Relaxed structures: K2MnCl4Br2

In K2MnCl4Br2, every K atom was replaced by Rb or Cs. Each began in the structure of K2MnCl4Br2, and the atoms and the lattice relaxed within its symmetry.

K2MnCl4Br2 (I4/mmm), spin-polarized, relaxed in PBEsol+U (VASP):
{"group": "I4/mmm", "cell": {"a": 6.957, "c": 9.804}, "sites": [["Br", "4e", 0, 0, 0.2518], ["Cl", "8h", 0.2322, 0.2322, 0], ["K", "4d", 0, 0.5, 0.25], ["Mn", "2a", 0, 0, 0]]}

K2MnCl4Br2 (I4/mmm), spin-polarized, relaxed in BLYP (SIESTA):
{"group": "I4/mmm", "cell": {"a": 7.169, "c": 10.132}, "sites": [["Br", "4e", 0, 0, 0.248], ["Cl", "8h", 0.2285, 0.2285, 0], ["K", "4d", 0, 0.5, 0.25], ["Mn", "2a", 0, 0, 0]]}

Rb2MnCl4Br2 (I4/mmm), spin-polarized, relaxed in PBEsol (our DFT code):
{"group": "I4/mmm", "cell": {"a": 7.107, "c": 9.819}, "sites": [["Br", "4e", 0, 0, 0.248], ["Cl", "8h", 0.2245, 0.2245, 0], ["Mn", "2a", 0, 0, 0], ["Rb", "4d", 0, 0.5, 0.25]]}

Rb2MnCl4Br2 (I4/mmm), spin-polarized, relaxed in r2SCAN (our DFT code):
{"group": "I4/mmm", "cell": {"a": 7.193, "c": 9.973}, "sites": [["Br", "4e", 0, 0, 0.2471], ["Cl", "8h", 0.2242, 0.2242, 0], ["Mn", "2a", 0, 0, 0], ["Rb", "4d", 0, 0.5, 0.25]]}

Rb2MnCl4Br2 (I4/mmm), spin-polarized, relaxed in PBEsol+U (VASP):
{"group": "I4/mmm", "cell": {"a": 7.138, "c": 9.799}, "sites": [["Br", "4e", 0, 0, 0.2526], ["Cl", "8h", 0.2268, 0.2268, 0], ["Mn", "2a", 0, 0, 0], ["Rb", "4d", 0, 0.5, 0.25]]}

Rb2MnCl4Br2 (I4/mmm), spin-polarized, relaxed in BLYP (SIESTA):
{"group": "I4/mmm", "cell": {"a": 7.373, "c": 10.147}, "sites": [["Br", "4e", 0, 0, 0.2482], ["Cl", "8h", 0.2228, 0.2228, 0], ["Mn", "2a", 0, 0, 0], ["Rb", "4d", 0, 0.5, 0.25]]}

Cs2MnCl4Br2 (I4/mmm), spin-polarized, relaxed in HSE06 (our DFT code):
{"group": "I4/mmm", "cell": {"a": 7.597, "c": 10.372}, "sites": [["Br", "4e", 0, 0, 0.2385], ["Cl", "8h", 0.2122, 0.2122, 0], ["Cs", "4d", 0, 0.5, 0.25], ["Mn", "2a", 0, 0, 0]]}

Cs2MnCl4Br2 (I4/mmm), spin-polarized, relaxed in r2SCAN (our DFT code):
{"group": "I4/mmm", "cell": {"a": 7.499, "c": 10.114}, "sites": [["Br", "4e", 0, 0, 0.2444], ["Cl", "8h", 0.2154, 0.2154, 0], ["Cs", "4d", 0, 0.5, 0.25], ["Mn", "2a", 0, 0, 0]]}

Cs2MnCl4Br2 (I4/mmm), spin-polarized, relaxed in PBEsol+U (VASP):
{"group": "I4/mmm", "cell": {"a": 7.397, "c": 9.936}, "sites": [["Br", "4e", 0, 0, 0.2498], ["Cl", "8h", 0.2191, 0.2191, 0], ["Cs", "4d", 0, 0.5, 0.25], ["Mn", "2a", 0, 0, 0]]}

Cs2MnCl4Br2 (I4/mmm), spin-polarized, relaxed in BLYP (SIESTA):
{"group": "I4/mmm", "cell": {"a": 7.626, "c": 10.319}, "sites": [["Br", "4e", 0, 0, 0.2448], ["Cl", "8h", 0.2156, 0.2156, 0], ["Cs", "4d", 0, 0.5, 0.25], ["Mn", "2a", 0, 0, 0]]}

Rb2MnCl4Br2 (I4/mmm), held on the lattice of K2MnCl4Br2, spin-polarized, relaxed in HSE06 (our DFT code):
{"group": "I4/mmm", "cell": {"a": 7.102, "c": 10.116}, "sites": [["Br", "4e", 0, 0, 0.2432], ["Cl", "8h", 0.2261, 0.2261, 0], ["Mn", "2a", 0, 0, 0], ["Rb", "4d", 0, 0.5, 0.25]]}

Rb2MnCl4Br2 (I4/mmm), held on the lattice of K2MnCl4Br2, spin-polarized, relaxed in PBEsol (our DFT code):
{"group": "I4/mmm", "cell": {"a": 6.92, "c": 9.816}, "sites": [["Br", "4e", 0, 0, 0.2477], ["Cl", "8h", 0.23, 0.23, 0], ["Mn", "2a", 0, 0, 0], ["Rb", "4d", 0, 0.5, 0.25]]}

Rb2MnCl4Br2 (I4/mmm), held on the lattice of K2MnCl4Br2, spin-polarized, relaxed in r2SCAN (our DFT code):
{"group": "I4/mmm", "cell": {"a": 6.991, "c": 9.973}, "sites": [["Br", "4e", 0, 0, 0.2464], ["Cl", "8h", 0.23, 0.23, 0], ["Mn", "2a", 0, 0, 0], ["Rb", "4d", 0, 0.5, 0.25]]}

Rb2MnCl4Br2 (I4/mmm), held on the lattice of K2MnCl4Br2, spin-polarized, relaxed in PBEsol+U (VASP):
{"group": "I4/mmm", "cell": {"a": 6.957, "c": 9.806}, "sites": [["Br", "4e", 0, 0, 0.2517], ["Cl", "8h", 0.2321, 0.2321, 0], ["Mn", "2a", 0, 0, 0], ["Rb", "4d", 0, 0.5, 0.25]]}

Rb2MnCl4Br2 (I4/mmm), held on the lattice of K2MnCl4Br2, spin-polarized, relaxed in BLYP (SIESTA):
{"group": "I4/mmm", "cell": {"a": 7.17, "c": 10.133}, "sites": [["Br", "4e", 0, 0, 0.2478], ["Cl", "8h", 0.2283, 0.2283, 0], ["Mn", "2a", 0, 0, 0], ["Rb", "4d", 0, 0.5, 0.25]]}
